Pb2GeSi (I212121)

Pb2GeSi was modelled from Sn2GeSi (I212121; itself made from Si by substitution) by replacing Sn by Pb.

Method
Our DFT code relaxed the cell in r2SCAN, with our DFT code's soft PAW datasets, plane waves to 500 eV, Gaussian smearing of 0.1 eV. That geometry also served for the hybrid HSE06 (our DFT code). A copy was also relaxed with PBEsol (our DFT code) and the machine-learned potential PET-OMAD-S.

Computing times, on virtual CPUs of a shared AMD EPYC server
Method | k-points | One run
r2SCAN (our DFT code) | 9×9×9 | 4.5 min on 1 CPU
r2SCAN (VASP) | 9×9×9 | not given
PBEsol (our DFT code) | 9×9×9 | 2.7 min on 1 CPU
MS1 (VASP) | 9×9×9 | not given
LAK (VASP) | 9×9×9 | not given
HISS (our DFT code) | 9×9×9 | 1.7 min on 16 CPUs
HSE06 (our DFT code) | 9×9×9 | 92 s on 16 CPUs
PET-OMAD-S | n/a | under 1 s on 1 CPU
One run is the wall time to compute the 8-atom cell from scratch, at fixed geometry with those k-points, plus any analysis of its bands, orbitals and charges, which differs between methods.

HSE06 tends to make a metal's bands too wide and its moments too large, so a GGA is often nearer to measurement. The density of states is a broadened average over interpolated bands, and can be 20% or more from the value at the Fermi level itself.

Structure
The crystal is orthorhombic (I212121). Its primitive cell in extended XYZ format, in Å:
8
Lattice="-3.1168 3.1195 6.2573 3.1168 -3.1195 6.2573 3.1168 3.1195 -6.2573" pbc="T T T"
Si 3.117 1.56 1.759
Si 3.117 -1.56 4.499
Ge 1.306 0 9.386
Ge 1.81 0 3.129
Pb 0 4.679 1.673
Pb 4.675 0.288 0
Pb 0 1.56 4.584
Pb 1.558 2.832 0

Stability
At 0 K, PET-OMAD-S finds no imaginary vibration in a supercell of 64 atoms. In r2SCAN it is unstable against its elements.

Properties
Property | r2SCAN | HSE06 | PBEsol | PET-OMAD-S
Formation energy (eV/atom) | 0.270 | n/a | 0.323 | 0.294
Volume per atom (Å³) | 30.42 | n/a | 30.10 | 30.20
Bulk modulus (GPa) | n/a | n/a | n/a | 44
Density of states within 0.4 eV of E_F (states/eV per atom) | 0.18 | 0.13 | 0.23 | n/a

It has no band gap in r2SCAN. It has none in HISS or HSE06 either.